Relaxed structures from a DFT study of Cr on Hf's site in HfO2 (P21/c)

They can include metastable forms and reference structures, such as a clean host or a free molecule. Learned potentials proposed many of the starting structures, and made any amorphous part.

A periodic cell (CrHf23O48, charge -4, net moment 4 μB), relaxed in DD-RSH-CAM:
72
Lattice="5.9776 -5.1817 -5.2301 5.9776 5.1817 -5.2301 3.3847 0 10.4407" pbc="T T T"
O 8.454 0.857 -7.017
Hf 10.226 -0.219 -6.806
Hf 7.321 -2.83 -6.285
Hf 7.267 2.404 -6.344
O 9.026 -1.699 -6.033
O 10.86 1.246 -5.357
O 11.347 -1.263 -5.151
O 6.144 3.862 -5.212
O 6.217 -1.245 -5.096
O 8.044 -3.41 -4.434
O 8.033 1.732 -4.441
Hf 9.734 -2.392 -4.132
Hf 9.748 2.818 -4.137
Hf 6.866 0.229 -3.699
Hf 12 0.204 -3.735
O 8.611 -0.83 -3.448
O 10.425 1.341 -2.755
O 5.3 -3.851 -2.72
O 5.294 1.303 -2.742
O 11.054 -1.275 -2.58
O 5.801 -1.34 -2.494
O 5.735 3.762 -2.491
O 12.733 0.885 -1.863
O 2.529 0.87 -1.832
O 7.611 0.862 -1.835
O 7.676 -4.272 -1.634
Hf 9.365 -0.306 -1.571
Hf 4.226 -0.235 -1.542
Hf 14.449 -0.211 -1.538
Hf 6.449 -2.823 -1.082
Hf 6.452 2.361 -1.095
O 3.038 -1.728 -0.816
O 8.184 3.428 -0.819
O 8.048 -1.632 -0.708
O 9.991 1.248 -0.144
O 4.889 1.251 -0.135
O 5.31 -1.248 0.119
O 10.451 -1.247 0.133
O 12.381 1.662 0.712
O 7.2 1.699 0.79
O 7.157 -3.402 0.852
Hf 8.895 -2.358 1.093
Hf 8.968 2.774 1.08
Hf 6.018 0.219 1.53
Cr 0.973 0.167 1.626
Hf 11.075 0.309 1.563
O 2.661 -0.877 1.828
O 7.713 -0.874 1.849
O 12.817 -0.853 1.798
O 7.777 4.335 1.769
O 9.601 -3.85 2.446
O 4.458 1.296 2.467
O 9.38 1.3 2.575
O 4.951 -1.355 2.72
O 10 -1.342 2.746
O 10.043 3.897 2.701
O 6.701 0.866 3.425
Hf 3.337 -0.216 3.686
Hf 8.443 -0.211 3.725
Hf 5.587 -2.827 4.121
Hf 5.5 2.419 4.118
O 7.263 -1.704 4.429
O 7.221 3.514 4.419
O 9.055 -3.83 4.956
O 9.112 1.245 5.131
O 4.004 1.258 5.119
O 4.512 -1.248 5.312
O 6.319 1.722 6.007
Hf 8.08 -2.452 6.282
Hf 8.029 2.856 6.277
Hf 5.166 0.216 6.719
O 6.875 -0.904 7.025

A periodic cell (CrHf23O48, charge +1, net moment 1 μB), relaxed in HSE06:
72
Lattice="5.9776 -5.1817 -5.2301 5.9776 5.1817 -5.2301 3.3847 0 10.4407" pbc="T T T"
O 8.516 0.924 -7.069
Hf 10.178 -0.233 -6.748
Hf 7.327 2.375 -6.326
O 8.988 -1.725 -5.961
O 10.842 1.284 -5.396
O 11.319 -1.258 -5.11
O 6.226 -1.214 -5.126
O 6.222 4.14 -4.943
O 7.958 -3.699 -4.413
O 8.066 1.688 -4.446
Hf 9.759 2.806 -4.155
Hf 9.824 -2.363 -4.13
Hf 6.87 0.217 -3.71
Hf 12.005 0.235 -3.723
O 8.537 -0.978 -3.396
O 5.429 -3.998 -2.845
O 10.409 1.322 -2.771
O 5.319 1.334 -2.725
O 5.766 -1.384 -2.515
O 10.909 -1.334 -2.523
O 5.845 3.856 -2.473
O 7.625 -4.325 -1.889
O 12.727 0.924 -1.87
O 2.505 0.898 -1.778
O 7.64 0.874 -1.839
Hf 4.215 -0.223 -1.53
Hf 9.345 -0.222 -1.54
Hf 14.453 -0.141 -1.517
Hf 6.453 -2.826 -1.138
Hf 6.473 2.346 -1.078
O 3.017 -1.681 -0.755
O 8.147 -1.711 -0.812
O 8.147 3.489 -0.774
O 4.862 1.263 -0.112
O 9.99 1.262 -0.138
O 5.355 -1.264 0.102
O 10.472 -1.25 0.092
O 7.214 -3.503 0.726
O 7.197 1.694 0.783
O 12.322 1.685 0.758
Hf 8.897 -2.367 1.049
Hf 8.894 2.825 1.105
Hf 6 0.209 1.51
Hf 11.121 0.224 1.497
Cr 0.9 -0.004 1.746
O 7.693 -0.908 1.828
O 7.712 4.304 1.836
O 2.477 -0.902 1.856
O 12.805 -0.927 1.867
O 9.589 -3.844 2.413
O 4.438 1.331 2.481
O 9.575 1.333 2.477
O 4.856 -1.326 2.712
O 10.018 -1.317 2.698
O 10.021 3.864 2.778
O 6.772 0.92 3.372
Hf 3.362 -0.204 3.717
Hf 8.453 -0.195 3.691
Hf 10.629 -2.785 4.05
Hf 5.566 -2.796 4.134
Hf 5.606 2.388 4.137
O 7.224 -1.625 4.457
O 7.328 3.515 4.458
O 9.01 -3.718 4.899
O 4.036 1.266 5.071
O 9.133 1.325 5.09
O 4.479 -1.255 5.363
O 6.349 1.709 6.008
Hf 8.067 -2.411 6.258
Hf 8.052 2.835 6.315
Hf 5.176 0.208 6.739
O 6.851 -0.905 7.064

A periodic cell (CrHf23O48, charge -4, net moment 4 μB), relaxed in HSE06:
72
Lattice="5.9776 -5.1817 -5.2301 5.9776 5.1817 -5.2301 3.3847 0 10.4407" pbc="T T T"
O 8.451 0.848 -7.008
Hf 10.228 -0.225 -6.803
Hf 7.314 -2.836 -6.285
Hf 7.263 2.4 -6.342
O 9.029 -1.711 -6.044
O 10.849 1.246 -5.356
O 11.355 -1.262 -5.154
O 6.156 3.868 -5.21
O 6.229 -1.245 -5.098
O 8.035 -3.409 -4.418
O 8.027 1.742 -4.429
Hf 9.734 -2.391 -4.134
Hf 9.75 2.82 -4.137
Hf 6.864 0.232 -3.7
Hf 11.993 0.207 -3.739
O 8.616 -0.824 -3.454
O 10.412 1.342 -2.753
O 5.293 -3.854 -2.719
O 5.286 1.308 -2.74
O 11.055 -1.282 -2.578
O 5.811 -1.341 -2.497
O 5.753 3.77 -2.499
O 12.727 0.873 -1.854
O 2.524 0.86 -1.819
O 7.608 0.855 -1.825
O 7.672 -4.277 -1.623
Hf 9.368 -0.302 -1.57
Hf 4.232 -0.235 -1.542
Hf 14.456 -0.214 -1.539
Hf 6.446 -2.824 -1.083
Hf 6.446 2.359 -1.097
O 3.043 -1.736 -0.829
O 8.188 3.42 -0.832
O 8.058 -1.637 -0.72
O 9.98 1.247 -0.138
O 4.878 1.251 -0.131
O 5.319 -1.248 0.115
O 10.461 -1.245 0.127
O 12.372 1.668 0.726
O 7.195 1.709 0.799
O 7.153 -3.393 0.861
Hf 8.9 -2.354 1.098
Hf 8.968 2.782 1.079
Hf 6.014 0.222 1.526
Cr 0.973 0.173 1.631
Hf 11.069 0.305 1.565
O 2.661 -0.863 1.811
O 7.716 -0.865 1.839
O 12.821 -0.847 1.787
O 7.779 4.343 1.758
O 9.592 -3.851 2.449
O 4.447 1.299 2.47
O 9.375 1.307 2.571
O 4.957 -1.355 2.716
O 10.013 -1.346 2.743
O 10.054 3.892 2.697
O 6.699 0.858 3.434
Hf 3.339 -0.217 3.689
Hf 8.451 -0.219 3.726
Hf 5.581 -2.831 4.118
Hf 5.5 2.413 4.118
O 7.263 -1.712 4.42
O 7.227 3.506 4.41
O 9.045 -3.835 4.962
O 9.101 1.243 5.133
O 3.996 1.258 5.12
O 4.522 -1.248 5.31
O 6.317 1.731 6.018
Hf 8.086 -2.448 6.281
Hf 8.036 2.858 6.278
Hf 5.165 0.219 6.719
O 6.88 -0.899 7.015

A periodic cell (CrHf23O48, charge +1, net moment 1 μB), relaxed in DD-RSH-CAM:
72
Lattice="5.9776 -5.1817 -5.2301 5.9776 5.1817 -5.2301 3.3847 0 10.4407" pbc="T T T"
O 8.513 0.921 -7.077
Hf 10.185 -0.258 -6.756
Hf 7.341 2.381 -6.325
O 8.969 -1.76 -5.919
O 10.84 1.278 -5.398
O 11.313 -1.258 -5.078
O 6.215 -1.205 -5.138
O 6.244 4.195 -4.888
O 8.078 1.681 -4.452
O 7.823 -3.809 -4.333
Hf 9.766 2.769 -4.173
Hf 9.854 -2.343 -4.118
Hf 4.71 2.879 -4.094
Hf 6.878 0.21 -3.715
Hf 12.024 0.225 -3.711
O 8.553 -0.977 -3.391
O 5.44 -3.965 -2.853
O 10.424 1.306 -2.771
O 5.336 1.306 -2.741
O 5.764 -1.373 -2.522
O 10.914 -1.343 -2.509
O 5.751 3.805 -2.408
O 7.581 -4.416 -1.876
O 12.739 0.927 -1.877
O 2.502 0.912 -1.809
O 7.642 0.866 -1.841
Hf 4.205 -0.211 -1.55
Hf 9.338 -0.223 -1.543
Hf 14.467 -0.139 -1.502
Hf 6.417 -2.808 -1.139
Hf 6.468 2.35 -1.095
O 8.147 -1.747 -0.839
O 8.155 3.473 -0.772
O 3.03 -1.677 -0.748
O 4.862 1.261 -0.118
O 10 1.263 -0.141
O 5.359 -1.275 0.095
O 10.45 -1.251 0.096
O 7.21 -3.516 0.699
O 12.328 1.679 0.743
O 7.183 1.701 0.788
Hf 8.878 -2.373 1.034
Hf 8.884 2.817 1.108
Hf 5.999 0.212 1.502
Hf 11.122 0.23 1.5
Cr 1.106 0.201 1.702
O 7.687 -0.904 1.818
O 7.721 4.301 1.847
O 2.453 -0.912 1.878
O 12.775 -0.935 1.883
O 9.594 -3.838 2.388
O 4.394 1.305 2.46
O 9.572 1.331 2.472
O 4.836 -1.341 2.703
O 9.995 -1.312 2.694
O 10.021 3.865 2.791
O 6.748 0.922 3.361
Hf 3.395 -0.235 3.746
Hf 8.439 -0.176 3.69
Hf 10.614 -2.761 4.002
Hf 5.581 -2.805 4.136
Hf 5.634 2.403 4.166
O 7.216 -1.613 4.451
O 7.343 3.532 4.484
O 9.001 -3.673 4.846
O 4.055 1.263 5.061
O 9.149 1.344 5.086
O 4.474 -1.257 5.363
O 6.369 1.721 6.005
Hf 8.066 -2.409 6.25
Hf 5.192 0.225 6.733
O 6.845 -0.912 7.062
